Relaxed structures: Hf2Ti2CN

In Hf2Ti2CN, every Hf atom was replaced by V, Nb, Mo or Ta. Each began in the structure of Hf2Ti2CN, and the atoms and the lattice relaxed within its symmetry.

Ta2Ti2CN (Pm), held on the lattice of Hf2Ti2CN, relaxed in PBE (Quantum ESPRESSO):
{"group": "Pm", "cell": {"a": 5.195, "b": 3.208, "c": 5.195, "beta": 90.03}, "sites": [["C", "1b", 0.5092, 0.5, 0.4999], ["N", "1a", 0.9892, 0, 0.9992], ["Ta", "1a", 0.2933, 0, 0.7024], ["Ta", "1b", 0.2062, 0.5, 0.2032], ["Ti", "1a", 0.7042, 0, 0.2969], ["Ti", "1b", 0.7979, 0.5, 0.7984]]}
